Relaxed structures: Na2NiO3

In Na2NiO3, a fraction x of the Ni atoms was replaced by Pt. Every composition used one cell of 12 atoms with 2 of these sites, and the atoms and the lattice relaxed.

Na2NiO3 (C2/m), relaxed in HSE06 (VASP):
{"group": "C2/m", "cell": {"a": 5.118, "b": 8.879, "c": 5.568, "beta": 108.5}, "sites": [["Na", "2a", 0, 0, 0], ["Na", "2d", 0, 0.5, 0.5], ["Na", "4g", 0, 0.3427, 0], ["Ni", "4h", 0, 0.167, 0.5], ["O", "4i", 0.19, 0, 0.6959], ["O", "8j", 0.2443, 0.1893, 0.3052]]}

Na2NiO3 (C2/m), relaxed in r2SCAN (VASP):
{"group": "C2/m", "cell": {"a": 5.127, "b": 8.896, "c": 5.53, "beta": 108.63}, "sites": [["Na", "2a", 0, 0, 0], ["Na", "2d", 0, 0.5, 0.5], ["Na", "4g", 0, 0.3432, 0], ["Ni", "4h", 0, 0.1671, 0.5], ["O", "4i", 0.1935, 0, 0.6986], ["O", "8j", 0.2444, 0.188, 0.3017]]}

Na2NiO3 (C2/m), relaxed in MS-PBEl (VASP):
{"group": "C2/m", "cell": {"a": 5.188, "b": 9.001, "c": 5.612, "beta": 108.56}, "sites": [["Na", "2a", 0, 0, 0], ["Na", "2d", 0, 0.5, 0.5], ["Na", "4g", 0, 0.3424, 0], ["Ni", "4h", 0, 0.1668, 0.5], ["O", "4i", 0.1915, 0, 0.6977], ["O", "8j", 0.2444, 0.1888, 0.3034]]}

Na2PtO3 (C2/m), relaxed in HSE06 (VASP):
{"group": "C2/m", "cell": {"a": 5.419, "b": 9.384, "c": 5.603, "beta": 109.11}, "sites": [["Na", "2a", 0, 0, 0], ["Na", "2d", 0, 0.5, 0.5], ["Na", "4g", 0, 0.3404, 0], ["O", "4i", 0.2077, 0, 0.7067], ["O", "8j", 0.249, 0.1816, 0.2939], ["Pt", "4h", 0, 0.1669, 0.5]]}

Na2PtO3 (C2/m), relaxed in r2SCAN (VASP):
{"group": "C2/m", "cell": {"a": 5.441, "b": 9.421, "c": 5.546, "beta": 109.36}, "sites": [["Na", "2a", 0, 0, 0], ["Na", "2d", 0, 0.5, 0.5], ["Na", "4g", 0, 0.341, 0], ["O", "4i", 0.2119, 0, 0.7106], ["O", "8j", 0.249, 0.1802, 0.2895], ["Pt", "4h", 0, 0.1669, 0.5]]}

Na2PtO3 (C2/m), relaxed in MS-PBEl (VASP):
{"group": "C2/m", "cell": {"a": 5.484, "b": 9.498, "c": 5.624, "beta": 109.3}, "sites": [["Na", "2a", 0, 0, 0], ["Na", "2d", 0, 0.5, 0.5], ["Na", "4g", 0, 0.3396, 0], ["O", "4i", 0.2089, 0, 0.7076], ["O", "8j", 0.2493, 0.1811, 0.2934], ["Pt", "4h", 0, 0.1669, 0.5]]}
